Relaxed structures: La2SbBr2

In La2SbBr2, a fraction x of the Sb atoms was replaced by As. Every composition used one cell of 15 atoms with 3 of these sites, and the atoms and the lattice relaxed.

La6Sb2AsBr6 (P-31m), relaxed in rev-vdW-DF2 (VASP):
{"group": "P-31m", "cell": {"a": 7.647, "c": 10.015}, "sites": [["As", "1a", 0, 0, 0], ["Br", "6k", 0, 0.3399, 0.6462], ["La", "6k", 0, 0.3209, 0.1778], ["Sb", "2c", "1/3", "2/3", 0]]}

La6SbAs2Br6 (P-31m), relaxed in rev-vdW-DF2 (VASP):
{"group": "P-31m", "cell": {"a": 7.554, "c": 10.024}, "sites": [["As", "2c", "1/3", "2/3", 0], ["Br", "6k", 0, 0.3266, 0.648], ["La", "6k", 0, 0.3454, 0.1729], ["Sb", "1a", 0, 0, 0]]}
